Relaxed structures from a DFT study of interstitial Cl in Sc2O3 (Ia-3)

They can include metastable forms and reference structures, such as a clean host or a free molecule. Learned potentials proposed many of the starting structures, and made any amorphous part.

A periodic cell (ClO48Sc32, charge -1), relaxed in r2SCAN:
81
Lattice="0 0 -9.8336 0 9.8336 0 9.8336 0 0" pbc="T T T"
Sc 0.095 0.094 -9.745
O 3.894 1.469 -9.351
O 6.289 3.64 -8.923
O 1.397 6.229 -8.933
O 8.47 8.591 -8.904
O 5.827 6.321 -8.563
O 8.785 1.435 -8.527
O 3.543 4.013 -8.522
O 8.48 5.928 -8.453
O 4.001 8.442 -8.533
O 6.23 0.905 -8.44
O 0.52 3.875 -8.395
O 1.311 8.778 -8.398
Cl 1.671 1.652 -8.181
Sc 4.9 2.424 -7.826
Sc 9.809 7.371 -7.718
Sc 2.018 4.905 -7.415
Sc 6.989 4.931 -7.406
Sc 7.727 9.832 -7.375
Sc 2.83 9.635 -7.243
Sc 9.655 2.58 -7.004
Sc 4.924 7.334 -7.012
O 4.008 1.309 -6.299
O 8.451 4.064 -6.254
O 3.595 5.822 -6.329
O 6.209 8.867 -6.325
O 5.819 3.509 -6.246
O 0.916 6.288 -6.198
O 8.865 8.419 -6.187
O 1.448 0.511 -5.956
O 6.286 6.187 -5.86
O 8.439 1.303 -5.84
O 1.318 3.543 -5.833
O 3.592 8.444 -5.766
Sc 4.871 4.87 -4.968
Sc 2.426 2.017 -4.936
Sc 7.335 2.827 -4.921
Sc 9.818 4.905 -4.89
Sc 2.434 6.986 -4.903
Sc 7.37 7.697 -4.919
Sc 4.953 9.819 -4.931
Sc 9.796 9.811 -4.843
O 6.322 1.277 -4.012
O 3.509 3.594 -4.022
O 8.436 6.191 -3.977
O 1.388 8.481 -3.907
O 3.98 6.284 -3.65
O 3.64 0.918 -3.55
O 0.907 1.399 -3.609
O 8.869 3.512 -3.633
O 6.188 3.977 -3.556
O 5.863 8.435 -3.644
O 1.276 5.826 -3.519
O 8.531 8.836 -3.481
Sc 4.932 2.435 -2.849
Sc -0.001 7.378 -2.778
Sc 2.83 4.922 -2.505
Sc 7.697 4.917 -2.471
Sc 2.121 9.812 -2.463
Sc 7.06 9.832 -2.458
Sc 0 2.464 -2.112
Sc 4.918 7.371 -2.141
O 8.594 0.934 -1.367
O 5.935 1.39 -1.361
O 4.066 3.594 -1.393
O 1.302 4.003 -1.405
O 6.194 5.862 -1.406
O 3.651 8.867 -1.417
O 8.837 6.354 -1.309
O 0.935 8.472 -1.246
O 1.436 1.316 -1.055
O 8.42 3.65 -0.975
O 3.513 6.21 -0.969
O 6.355 8.531 -1.001
Sc 2.581 2.845 -0.189
Sc 7.374 2.12 -0.028
Sc 4.908 4.952 -0.023
Sc 9.811 4.992 -0.04
Sc 7.379 7.06 -0.009
Sc 2.464 7.728 -0.004
Sc 4.992 9.802 -0.028

A periodic cell (ClO48Sc32, charge +1), relaxed in r2SCAN:
81
Lattice="0 0 -9.8336 0 9.8336 0 9.8336 0 0" pbc="T T T"
Sc 0.008 0.002 -9.797
Sc 7.369 2.094 -9.803
Sc 2.466 2.81 -9.831
Sc 9.821 4.909 -9.823
Sc 7.359 7.032 -9.816
Sc 2.479 7.726 -9.832
Sc 4.923 9.825 -9.815
O 3.531 1.288 -8.878
O 6.297 3.618 -8.904
O 1.379 6.226 -8.948
O 8.432 8.56 -8.881
O 0.937 3.545 -8.558
O 5.835 6.307 -8.555
O 8.92 1.401 -8.507
O 3.649 3.985 -8.477
O 3.984 8.433 -8.529
O 6.221 0.929 -8.416
O 8.536 5.871 -8.424
O 1.3 8.903 -8.432
Sc 9.83 7.414 -7.786
Sc 4.913 2.449 -7.735
Sc 2.192 4.993 -7.487
Sc 7.73 0 -7.353
Sc 6.986 4.92 -7.409
Sc 2.824 9.81 -7.368
Sc 0.039 2.436 -7.035
Sc 4.928 7.376 -7.021
O 1.307 0.893 -6.255
O 8.533 4.052 -6.33
O 3.661 5.871 -6.322
O 0.999 6.354 -6.294
O 6.207 8.907 -6.299
O 4.039 1.338 -6.2
O 5.844 3.517 -6.214
O 8.889 8.348 -6.168
O 1.853 3.489 -6.113
O 8.45 1.283 -5.855
O 6.334 6.208 -5.847
O 3.533 8.537 -5.836
Sc 9.503 5.47 -5.121
Sc 7.336 2.786 -4.956
Sc 2.607 1.937 -4.877
Sc 4.911 4.904 -4.918
Sc 2.47 7.024 -4.904
Sc 7.298 7.792 -4.884
Sc 0.008 9.8 -4.875
Sc 4.941 9.805 -4.9
Cl 0.653 3.418 -4.71
O 6.325 1.285 -3.97
O 3.553 3.579 -3.973
O 1.402 8.52 -3.956
O 8.27 6.294 -3.852
O 8.895 3.451 -3.589
O 1.165 5.914 -3.594
O 3.948 6.279 -3.624
O 5.821 8.447 -3.595
O 3.67 0.887 -3.478
O 0.897 1.22 -3.488
O 6.242 3.965 -3.528
O 8.525 8.911 -3.496
Sc 4.942 2.46 -2.789
Sc 9.814 7.414 -2.735
Sc 2.758 4.891 -2.487
Sc 7.019 0.003 -2.423
Sc 7.695 4.912 -2.388
Sc 2.11 9.786 -2.418
Sc 4.899 7.359 -2.095
Sc 0.01 2.383 -2.006
O 1.273 3.963 -1.399
O 6.199 5.846 -1.386
O 3.644 8.875 -1.36
O 8.533 0.909 -1.331
O 5.856 1.395 -1.263
O 3.961 3.525 -1.309
O 8.88 6.306 -1.251
O 0.938 8.438 -1.253
O 3.501 6.186 -0.957
O 1.403 1.272 -0.872
O 8.434 3.605 -0.921
O 6.303 8.535 -0.925
Sc 4.907 4.906 -0.03

A periodic cell (ClO48Sc32, charge +3), relaxed in r2SCAN:
81
Lattice="0 0 -9.8336 0 9.8336 0 9.8336 0 0" pbc="T T T"
Sc 4.96 0.021 -9.81
Sc 2.534 2.902 -9.777
Sc 4.917 4.913 -9.819
Sc 0.031 4.957 -9.822
Sc 7.272 6.915 -9.725
Cl 0.673 0.618 -9.232
O 3.569 1.317 -8.891
O 6.318 3.649 -8.887
O 1.388 6.302 -8.858
O 8.415 8.496 -8.833
O 8.859 1.476 -8.497
O 0.945 3.579 -8.532
O 5.806 6.278 -8.491
O 3.965 8.464 -8.533
O 1.298 9.024 -8.47
O 6.247 0.966 -8.44
O 3.644 4.004 -8.418
O 8.546 5.834 -8.406
Sc 4.958 2.487 -7.706
Sc 9.775 7.322 -7.673
Sc 2.124 4.955 -7.353
Sc 7.722 0.005 -7.32
Sc 2.911 0.066 -7.297
Sc 7.023 4.903 -7.327
Sc 0.036 2.515 -6.956
Sc 4.923 7.386 -6.999
O 1.31 0.932 -6.27
O 8.562 3.987 -6.289
O 3.647 5.872 -6.295
O 6.223 8.905 -6.3
O 4 1.426 -6.191
O 5.872 3.546 -6.188
O 0.945 6.321 -6.192
O 8.909 8.458 -6.134
O 8.469 1.302 -5.819
O 1.422 3.638 -5.845
O 6.335 6.23 -5.825
O 3.55 8.566 -5.848
Sc 0.02 0.03 -4.873
Sc 4.922 0.021 -4.929
Sc 2.479 2.13 -4.881
Sc 7.385 2.842 -4.912
Sc 0.023 4.901 -4.93
Sc 4.936 4.934 -4.905
Sc 2.512 7.02 -4.936
Sc 7.38 7.718 -4.887
O 6.273 1.352 -4.033
O 3.548 3.644 -3.966
O 8.484 6.205 -3.979
O 1.43 8.534 -4.007
O 8.906 3.541 -3.614
O 1.351 5.798 -3.565
O 4.014 6.33 -3.61
O 5.87 8.48 -3.635
O 3.651 0.947 -3.52
O 0.983 1.388 -3.548
O 6.228 4.016 -3.502
O 8.598 8.888 -3.281
Sc 0.112 7.263 -2.929
Sc 4.911 2.504 -2.811
Sc 6.91 0.119 -2.57
Sc 2.841 4.913 -2.459
Sc 7.718 4.963 -2.461
Sc 2.179 9.775 -2.525
Sc 9.806 2.526 -2.129
Sc 4.968 7.376 -2.13
O 8.496 1.011 -1.436
O 1.307 3.966 -1.374
O 6.209 5.867 -1.357
O 1.015 8.398 -1.353
O 3.715 8.894 -1.393
O 5.834 1.423 -1.291
O 3.991 3.545 -1.27
O 8.893 6.545 -1.243
O 1.461 1.261 -0.876
O 8.454 3.716 -0.937
O 3.543 6.213 -0.941
O 6.551 8.595 -0.949
Sc 8.962 8.958 -0.889
Sc 7.345 2.166 -0.027
Sc 2.538 7.7 -0.044

A periodic cell (ClO48Sc32, atomic moments summing to 0.9 μB), relaxed in r2SCAN:
81
Lattice="0 0 -9.8336 0 9.8336 0 9.8336 0 0" pbc="T T T"
Sc 0.059 0.053 -9.783
Sc 7.377 2.112 -9.83
Sc 2.445 7.73 -9.815
O 3.928 1.617 -9.563
O 6.274 3.626 -8.908
O 1.363 6.218 -8.933
O 8.438 8.568 -8.9
O 5.832 6.334 -8.557
O 8.871 1.397 -8.529
O 0.732 3.715 -8.547
O 3.579 4.045 -8.514
O 8.483 5.87 -8.463
O 3.941 8.522 -8.462
O 6.198 0.929 -8.416
O 1.256 8.765 -8.355
Cl 2.081 1.548 -8.269
Sc 4.878 2.45 -7.766
Sc 9.772 7.341 -7.714
Sc 2.046 4.917 -7.423
Sc 7.006 4.893 -7.401
Sc 7.721 9.824 -7.366
Sc 2.695 9.492 -7.055
Sc 9.815 2.46 -7.021
Sc 4.946 7.331 -7
O 3.979 1.256 -6.257
O 8.518 3.972 -6.324
O 3.604 5.829 -6.328
O 6.211 8.861 -6.307
O 5.816 3.493 -6.241
O 0.919 6.29 -6.212
O 8.865 8.421 -6.177
O 1.249 0.762 -6.087
O 8.424 1.29 -5.856
O 1.373 3.576 -5.875
O 6.306 6.17 -5.865
O 3.617 8.414 -5.674
Sc 4.886 4.878 -4.956
Sc 2.442 2.059 -4.912
Sc 7.355 2.805 -4.941
Sc 9.814 4.891 -4.925
Sc 2.428 6.951 -4.886
Sc 7.369 7.69 -4.906
Sc 4.972 9.831 -4.901
Sc 9.759 9.819 -4.826
O 6.332 1.284 -3.973
O 3.511 3.606 -4.023
O 8.446 6.186 -3.992
O 1.382 8.517 -3.956
O 8.862 3.514 -3.657
O 0.917 1.397 -3.612
O 6.19 3.974 -3.559
O 3.984 6.282 -3.641
O 5.873 8.433 -3.621
O 3.641 0.937 -3.529
O 1.267 5.841 -3.542
O 8.524 8.842 -3.47
Sc 4.928 2.454 -2.819
Sc 0.001 7.371 -2.788
Sc 2.115 0.011 -2.453
Sc 7.696 4.921 -2.482
Sc 2.819 4.952 -2.519
Sc 7.046 9.83 -2.443
Sc 9.8 2.463 -2.129
Sc 4.907 7.376 -2.132
O 1.238 4.058 -1.483
O 8.564 0.924 -1.361
O 4.016 3.643 -1.398
O 6.192 5.873 -1.411
O 3.64 8.881 -1.376
O 5.903 1.388 -1.307
O 8.843 6.351 -1.314
O 0.948 8.47 -1.257
O 1.388 1.359 -1.043
O 8.394 3.638 -0.974
O 3.504 6.229 -0.952
O 6.33 8.532 -0.969
Sc 2.444 3.021 -0.205
Sc 4.917 4.957 -0.021
Sc 9.777 4.97 -0.035
Sc 7.377 7.045 -0.012
Sc 4.995 9.746 -0.002

A periodic cell (ClO48Sc32, charge +2, atomic moments summing to 0.9 μB), relaxed in r2SCAN:
81
Lattice="0 0 -9.8336 0 9.8336 0 9.8336 0 0" pbc="T T T"
Sc 4.961 0.036 -9.815
Sc 2.512 2.902 -9.801
Sc 4.912 4.918 -9.818
Sc 0.023 4.956 -9.825
Sc 2.521 7.693 -9.831
Sc 7.275 6.922 -9.742
Cl 1.026 0.392 -9.288
O 3.603 1.346 -8.905
O 6.307 3.655 -8.889
O 1.378 6.252 -8.869
O 8.407 8.483 -8.829
O 8.752 1.535 -8.462
O 0.948 3.569 -8.545
O 5.803 6.288 -8.497
O 3.976 8.478 -8.537
O 6.224 0.957 -8.43
O 3.642 4.011 -8.424
O 8.523 5.812 -8.425
O 1.265 8.819 -8.172
Sc 4.954 2.488 -7.712
Sc 9.752 7.296 -7.636
Sc 2.122 4.94 -7.361
Sc 7.743 0.028 -7.343
Sc 2.898 0.067 -7.305
Sc 7.016 4.9 -7.333
Sc 0.02 2.478 -7.01
Sc 4.931 7.402 -7
O 1.314 0.952 -6.269
O 8.557 3.983 -6.295
O 3.646 5.881 -6.301
O 6.222 8.918 -6.296
O 3.993 1.435 -6.193
O 5.866 3.55 -6.184
O 0.943 6.301 -6.186
O 8.886 8.448 -6.121
O 1.419 3.64 -5.858
O 8.468 1.296 -5.799
O 6.331 6.234 -5.829
O 3.553 8.574 -5.848
Sc 0.024 0.029 -4.882
Sc 4.925 0.034 -4.938
Sc 2.465 2.143 -4.892
Sc 7.389 2.842 -4.913
Sc 0.024 4.881 -4.931
Sc 4.931 4.941 -4.907
Sc 2.501 7.026 -4.943
Sc 7.37 7.728 -4.884
O 6.273 1.355 -4.025
O 3.541 3.659 -3.968
O 8.473 6.202 -3.988
O 1.428 8.539 -4.011
O 0.968 1.398 -3.585
O 8.901 3.541 -3.615
O 1.348 5.805 -3.574
O 4.011 6.346 -3.611
O 5.861 8.493 -3.629
O 3.645 0.956 -3.525
O 6.222 4.021 -3.506
O 8.6 8.893 -3.298
Sc 0.095 7.266 -2.934
Sc 4.907 2.509 -2.811
Sc 6.925 0.116 -2.557
Sc 2.838 4.936 -2.459
Sc 7.715 4.963 -2.467
Sc 2.176 9.801 -2.518
Sc 9.821 2.522 -2.115
Sc 4.956 7.393 -2.121
O 8.504 1.014 -1.435
O 1.301 4.018 -1.385
O 6.2 5.875 -1.367
O 1.029 8.347 -1.369
O 3.7 8.903 -1.383
O 5.833 1.425 -1.3
O 3.988 3.565 -1.281
O 8.886 6.534 -1.249
O 1.474 1.364 -0.997
O 8.446 3.715 -0.951
O 3.541 6.233 -0.926
O 6.537 8.604 -0.944
Sc 9.027 9.016 -0.821
Sc 7.367 2.173 -0.007

A periodic cell (ClO48Sc32, charge +1), relaxed in r2SCAN:
81
Lattice="0 0 -9.8336 0 9.8336 0 9.8336 0 0" pbc="T T T"
Sc 4.873 0.022 -9.775
Sc 7.383 2.138 -9.799
Sc 9.826 4.871 -9.791
Sc 7.332 7.034 -9.792
Sc 2.506 7.709 -9.779
O 3.482 1.304 -8.865
O 6.308 3.646 -8.887
O 1.394 6.185 -8.903
O 8.44 8.539 -8.9
O 8.911 1.363 -8.558
O 0.939 3.502 -8.565
O 3.631 3.977 -8.47
O 5.844 6.307 -8.531
O 3.988 8.454 -8.499
O 6.204 0.965 -8.403
O 8.531 5.854 -8.44
O 1.28 8.893 -8.436
Sc 4.907 2.472 -7.709
Sc 0.007 7.359 -7.737
Sc 2.809 0.001 -7.378
Sc 2.129 4.897 -7.399
Sc 7.03 4.903 -7.38
Sc 7.723 9.823 -7.377
Sc 0.007 2.436 -7.053
Sc 4.93 7.377 -7.018
O 8.548 3.935 -6.353
O 1.307 0.933 -6.329
O 3.66 5.843 -6.335
O 6.216 8.875 -6.291
O 3.976 1.388 -6.201
O 5.868 3.527 -6.205
O 0.968 6.291 -6.242
O 8.897 8.404 -6.192
O 8.471 1.258 -5.861
O 1.417 3.59 -5.911
O 6.344 6.204 -5.842
O 3.514 8.542 -5.842
Sc 0.008 4.869 -5
Sc 2.511 6.978 -4.982
Sc 0.109 9.816 -5.01
Sc 4.903 0.001 -4.917
Sc 2.47 2.108 -4.919
Sc 7.385 2.785 -4.929
Sc 4.944 4.916 -4.923
Sc 7.369 7.691 -4.944
O 6.227 1.355 -3.982
O 3.565 3.609 -4.008
O 8.597 6.191 -4.01
O 1.322 8.417 -3.932
O 0.951 1.35 -3.651
O 8.894 3.507 -3.656
O 1.459 5.618 -3.674
O 8.303 9.403 -3.727
O 4.021 6.306 -3.635
O 5.834 8.48 -3.6
O 3.616 0.925 -3.515
O 6.223 4.007 -3.529
Sc 4.887 2.497 -2.834
Sc 0.47 6.973 -2.673
Sc 2.909 4.856 -2.46
Sc 7.742 4.923 -2.489
Sc 2.109 9.808 -2.45
Sc 6.766 0.184 -2.362
Cl 8.421 8.3 -2.441
Sc 9.813 2.453 -2.134
Sc 4.912 7.402 -2.089
O 8.468 1 -1.389
O 1.288 4.012 -1.41
O 6.232 5.885 -1.39
O 3.634 8.924 -1.369
O 3.979 3.521 -1.284
O 8.93 6.307 -1.262
O 1.066 8.352 -1.25
O 5.771 1.491 -1.22
O 1.362 1.271 -0.966
O 8.437 3.65 -0.954
O 3.523 6.203 -0.954
O 6.198 8.577 -0.824
Sc 2.445 2.797 -0.016
Sc 4.928 4.915 0
Sc 9.817 9.805 -0.025

A periodic cell (ClO48Sc32, charge +1), relaxed in r2SCAN:
81
Lattice="0 0 -9.8336 0 9.8336 0 9.8336 0 0" pbc="T T T"
Sc 2.452 2.822 -9.826
Sc 7.379 7.037 -9.832
O 8.509 8.545 -8.952
O 3.564 1.301 -8.867
O 6.312 3.637 -8.905
O 1.402 6.226 -8.901
O 6.361 0.903 -8.66
O 8.974 1.44 -8.591
O 5.838 6.299 -8.554
O 3.96 8.437 -8.567
O 0.941 3.551 -8.541
O 3.628 4.005 -8.441
O 8.542 5.873 -8.44
O 1.309 8.929 -8.435
Sc 4.929 2.551 -7.785
Sc 0.021 7.379 -7.742
Sc 7.893 0.055 -7.507
Sc 2.795 0.016 -7.359
Sc 2.075 4.92 -7.378
Sc 7.028 4.933 -7.37
Sc 4.823 7.277 -7.085
Sc 9.827 2.49 -7.024
O 6.342 8.736 -6.68
Cl 5.371 0.363 -6.477
O 1.273 0.963 -6.299
O 8.513 3.975 -6.302
O 3.589 5.83 -6.3
O 5.848 3.549 -6.222
O 0.908 6.306 -6.21
O 8.914 8.454 -6.23
O 3.843 1.621 -6.137
O 8.426 1.289 -5.877
O 6.276 6.234 -5.869
O 1.341 3.661 -5.846
O 3.474 8.526 -5.779
Sc 9.83 0.006 -4.925
Sc 2.359 2.202 -4.854
Sc 7.322 2.77 -4.927
Sc 4.9 4.927 -4.908
Sc 9.785 4.922 -4.922
Sc 2.402 6.997 -4.902
Sc 7.418 7.706 -4.941
Sc 4.586 9.681 -4.38
O 3.487 3.693 -3.955
O 8.415 6.225 -3.994
O 1.388 8.556 -3.956
O 6.181 1.239 -3.934
O 0.858 1.399 -3.617
O 8.854 3.525 -3.642
O 3.956 6.338 -3.622
O 5.886 8.369 -3.639
O 6.194 3.987 -3.537
O 1.246 5.856 -3.511
O 8.537 8.894 -3.548
O 3.473 1.089 -3.354
Sc 4.902 2.529 -2.786
Sc 9.815 7.382 -2.802
Sc 7.051 0.01 -2.457
Sc 7.718 4.927 -2.47
Sc 2.003 0.018 -2.403
Sc 2.781 4.945 -2.443
Sc 9.818 2.5 -2.114
Sc 4.928 7.324 -2.078
O 3.634 8.897 -1.481
O 8.555 0.959 -1.423
O 1.286 3.992 -1.381
O 6.21 5.838 -1.384
O 5.849 1.419 -1.326
O 3.962 3.551 -1.267
O 8.88 6.324 -1.295
O 0.923 8.441 -1.275
O 8.448 3.669 -0.963
O 6.315 8.541 -0.968
O 1.384 1.316 -0.918
O 3.53 6.218 -0.926
Sc 7.39 2.134 -0.067
Sc 0.023 0.02 -0.017
Sc 4.94 0.016 -0.046
Sc 4.919 4.925 -0.011
Sc 9.828 4.937 -0.006
Sc 2.462 7.738 -0.009

A periodic cell (ClO48Sc32, charge -1), relaxed in r2SCAN:
81
Lattice="0 0 -9.8336 0 9.8336 0 9.8336 0 0" pbc="T T T"
Sc 4.884 0.006 -9.817
Sc 4.91 4.931 -9.815
Sc 9.811 4.966 -9.809
Sc 7.367 7.028 -9.806
O 8.435 8.624 -8.969
O 3.523 1.306 -8.93
O 6.286 3.629 -8.881
O 1.407 6.288 -8.85
O 1.347 9.132 -8.725
O 8.855 1.444 -8.58
O 0.937 3.545 -8.559
O 6.171 0.951 -8.45
O 3.619 3.968 -8.451
O 8.498 5.855 -8.479
O 5.839 6.299 -8.528
O 3.954 8.426 -8.51
Sc 0.1 7.736 -7.853
Sc 4.875 2.417 -7.728
Sc 7.677 0.04 -7.378
Sc 2.141 4.846 -7.429
Sc 7.043 4.912 -7.358
Sc 2.716 9.702 -7.26
Sc 9.788 2.474 -7.035
Sc 4.932 7.384 -7.003
O 1.296 1.108 -6.366
O 1.409 8.411 -6.368
O 3.526 5.883 -6.317
O 8.72 8.448 -6.294
O 6.205 8.907 -6.319
O 3.974 1.345 -6.202
O 5.794 3.512 -6.207
O 8.491 3.898 -6.215
Cl 0.366 6.106 -6.219
O 8.444 1.251 -5.879
O 1.406 3.638 -5.815
O 6.277 6.182 -5.849
O 3.753 8.502 -5.704
Sc 0.164 9.653 -5.124
Sc 2.426 7.172 -4.976
Sc 4.974 0.012 -4.904
Sc 2.47 2.103 -4.92
Sc 7.301 2.746 -4.943
Sc 4.863 4.925 -4.915
Sc 7.386 7.683 -4.923
Sc 9.828 4.572 -4.582
O 3.496 3.634 -3.96
O 6.315 1.278 -3.931
O 8.404 6.087 -3.906
O 1.428 8.527 -3.829
O 0.947 1.399 -3.667
O 3.977 6.321 -3.625
O 5.899 8.421 -3.618
O 8.575 8.837 -3.58
O 3.639 0.948 -3.514
O 8.723 3.352 -3.519
O 6.144 3.982 -3.524
O 1.282 5.828 -3.532
Sc 4.898 2.455 -2.788
Sc 9.81 7.346 -2.801
Sc 2.102 0.027 -2.468
Sc 2.813 4.944 -2.46
Sc 7.046 9.802 -2.476
Sc 7.643 4.891 -2.401
Sc 0 2.427 -2.086
Sc 4.91 7.388 -2.12
O 8.511 0.976 -1.444
O 1.267 3.997 -1.419
O 6.178 5.86 -1.366
O 3.625 8.905 -1.403
O 5.838 1.383 -1.286
O 3.97 3.538 -1.278
O 8.863 6.314 -1.27
O 0.891 8.437 -1.309
O 1.382 1.32 -0.981
O 8.442 3.642 -0.89
O 3.521 6.214 -0.935
O 6.299 8.545 -0.936
Sc 9.793 0.065 -0.103
Sc 7.339 2.131 -0.008
Sc 2.453 2.791 -0.015
Sc 2.458 7.768 -0.046

A periodic cell (ClO96Sc64, charge -1), relaxed in r2SCAN:
161
Lattice="-9.8336 -9.8336 0 -9.8336 0 -9.8336 0 -9.8336 -9.8336" pbc="T T T"
Sc -19.576 -19.576 -19.573
O -11.195 -11.089 -18.721
O -13.808 -13.338 -18.378
O -16.118 -15.65 -18.343
Cl -18.002 -18.018 -18.01
Sc -12.662 -14.759 -17.216
Sc -11.959 -9.833 -17.198
Sc -14.775 -12.304 -16.856
Sc -10.011 -7.245 -16.833
O -16.072 -13.824 -16.157
O -13.484 -10.787 -16.152
O -15.655 -18.351 -16.118
O -13.828 -16.162 -16.07
O -10.814 -11.24 -16.018
O -8.393 -9.307 -15.768
O -18.344 -16.119 -15.653
O -13.383 -13.478 -15.691
O -11.224 -8.527 -15.664
Sc -12.305 -16.859 -14.773
Sc -14.788 -14.788 -14.785
Sc -17.217 -12.66 -14.754
Sc -12.315 -11.966 -14.752
Sc -7.403 -7.812 -14.753
Sc -9.88 -9.86 -14.663
Sc -9.834 -4.915 -14.706
O -13.338 -18.381 -13.804
O -16.161 -16.072 -13.822
O -11.234 -13.485 -13.833
O -13.357 -8.557 -13.842
O -8.446 -11.18 -13.732
O -10.788 -16.155 -13.482
O -15.693 -13.383 -13.474
O -13.836 -11.233 -13.482
O -13.478 -15.694 -13.381
O -8.558 -13.846 -13.355
O -6.196 -8.916 -13.369
O -8.913 -8.439 -13.395
O -10.781 -6.308 -13.431
O -18.381 -13.809 -13.335
O -11.15 -10.841 -13.311
Sc -14.757 -17.218 -12.657
Sc -9.843 -12.311 -12.629
Sc -16.858 -14.775 -12.301
Sc -11.967 -14.755 -12.311
Sc -12.632 -9.843 -12.306
Sc -7.728 -9.846 -12.279
Sc -2.778 -9.823 -12.267
Sc -11.936 -4.904 -12.268
Sc -9.833 -17.201 -11.957
Sc -14.755 -12.313 -11.962
Sc -4.903 -12.27 -11.934
Sc -9.829 -7.373 -11.914
O -11.088 -18.724 -11.19
O -8.529 -15.663 -11.227
O -13.485 -13.836 -11.23
O -16.022 -10.813 -11.235
O -6.193 -10.754 -11.225
O -11.101 -8.901 -11.229
O -13.729 -8.445 -11.179
O -8.543 -5.854 -11.215
O -10.84 -13.315 -11.147
O -18.723 -11.193 -11.084
O -8.9 -11.233 -11.1
O -3.975 -8.436 -11.129
O -5.854 -6.329 -11.128
O -10.759 -3.511 -11.101
O -11.24 -16.021 -10.812
O -16.155 -13.483 -10.783
O -6.307 -13.432 -10.779
O -13.316 -11.149 -10.836
O -3.511 -11.104 -10.757
O -11.227 -6.194 -10.752
O -8.428 -8.548 -10.748
Sc -7.246 -16.827 -10.014
Sc -9.86 -14.668 -9.875
Sc -14.67 -9.874 -9.857
Sc -4.914 -14.708 -9.833
Sc -12.31 -12.632 -9.839
Sc -17.201 -11.959 -9.828
Sc -7.373 -11.917 -9.826
Sc -9.832 -9.832 -9.829
Sc -4.912 -9.82 -9.825
Sc -12.282 -7.729 -9.842
Sc -2.467 -7.707 -9.846
Sc -7.376 -7.023 -9.827
Sc -9.828 -4.913 -9.817
Sc -4.929 -4.925 -9.839
Sc -12.27 -2.78 -9.819
O -15.763 -8.373 -9.326
O -8.44 -13.399 -8.91
O -11.232 -11.104 -8.897
O -6.316 -8.54 -8.891
O -13.373 -6.197 -8.914
O -3.525 -6.198 -8.893
O -8.435 -3.661 -8.893
O -13.845 -13.357 -8.554
O -15.667 -11.221 -8.521
O -5.853 -11.218 -8.541
O -10.752 -8.43 -8.544
O -1.066 -8.402 -8.516
O -8.894 -6.318 -8.538
O -9.301 -15.778 -8.392
O -11.179 -13.735 -8.443
O -8.548 -10.752 -8.426
O -13.4 -8.914 -8.435
O -3.659 -8.896 -8.431
O -6.207 -5.858 -8.438
O -11.134 -3.977 -8.434
O -8.522 -1.073 -8.396
Sc -14.76 -7.404 -7.812
Sc -9.845 -12.282 -7.725
Sc -4.919 -7.374 -7.721
Sc -9.852 -2.47 -7.704
Sc -7.811 -14.755 -7.401
Sc -11.918 -9.829 -7.37
Sc -7.023 -9.83 -7.373
Sc -7.724 -4.92 -7.371
Sc -2.83 -4.89 -7.387
Sc -16.842 -10.027 -7.227
Sc -9.83 -7.377 -7.02
Sc -4.887 -2.483 -7.002
O -13.432 -10.783 -6.304
O -8.54 -8.895 -6.314
O -11.132 -5.855 -6.327
O -6.203 -3.997 -6.303
O -8.916 -13.372 -6.193
O -10.754 -11.227 -6.19
O -5.857 -8.441 -6.205
O -3.995 -6.307 -6.201
O -1.372 -5.766 -6.226
O -8.896 -3.526 -6.195
O -6.329 -11.131 -5.852
O -8.442 -6.209 -5.855
O -11.218 -8.544 -5.85
O -3.517 -3.623 -5.843
O -6.224 -1.379 -5.755
Sc -12.269 -11.937 -4.901
Sc -14.707 -9.835 -4.91
Sc -9.819 -9.829 -4.91
Sc -4.925 -9.842 -4.926
Sc -7.374 -7.724 -4.916
Sc -2.482 -7.006 -4.886
Sc -9.844 -4.93 -4.923
Sc -4.918 -4.919 -4.916
Sc -7.391 -2.834 -4.884
O -8.436 -11.133 -3.971
O -6.306 -6.203 -3.996
O -1.388 -3.615 -3.943
O -8.896 -8.434 -3.658
O -5.845 -3.519 -3.619
O -3.945 -1.389 -3.611
O -11.102 -10.76 -3.508
O -6.197 -8.894 -3.521
O -3.621 -5.847 -3.516
Sc -9.821 -12.271 -2.776
Sc -4.888 -7.389 -2.827
Sc -7.707 -9.848 -2.463
Sc -7.005 -4.888 -2.481
O -5.765 -6.221 -1.375
O -3.614 -3.946 -1.387
O -8.403 -8.517 -1.066
